Relaxed structures: Mn2Co21B6

One point defect at a time was put into Mn2Co21B6: Mn-on-Co antisite (14-fold site); Mn interstitial. The perfect cell has 29 atoms. Its lattice was held, and the atoms relaxed.

A neutral Mn-on-Co antisite (14-fold site) in Mn2Co21B6 (Fm-3m), 29-atom cell, spin-polarized, relaxed in PBEsol (Quantum ESPRESSO):
{"group": "Imm2", "cell": {"a": 7.271, "b": 10.283, "c": 7.271}, "sites": [["B", "4c", 0.2178, 0.5, 0.7754], ["B", "4c", 0.2238, 0.5, 0.2229], ["B", "4d", 0, 0.2754, 0.0016], ["Co", "2a", 0, 0, 0.6622], ["Co", "2a", 0, 0, 0.9988], ["Co", "4c", 0.1617, 0.5, 0.4992], ["Co", "4d", 0, 0.3797, 0.7623], ["Co", "4d", 0, 0.3806, 0.2383], ["Co", "8e", 0.169, 0.1692, 0.8311], ["Co", "8e", 0.1708, 0.1691, 0.1692], ["Co", "8e", 0.2397, 0.3804, 0.9997], ["Mn", "2a", 0, 0, 0.34], ["Mn", "4d", 0, 0.2512, 0.4998]]}

A neutral Mn interstitial in Mn2Co21B6 (Fm-3m), 29-atom cell, spin-polarized, relaxed in PBEsol (Quantum ESPRESSO):
{"group": "Fm-3m", "cell": {"a": 10.283}, "sites": [["B", "24e", 0, 0, 0.2772], ["Co", "4a", 0, 0, 0], ["Co", "32f", 0.1251, 0.1251, 0.3749], ["Co", "48h", 0, 0.1686, 0.1686], ["Mn", "4b", 0, 0, 0.5], ["Mn", "8c", 0.25, 0.25, 0.25]]}
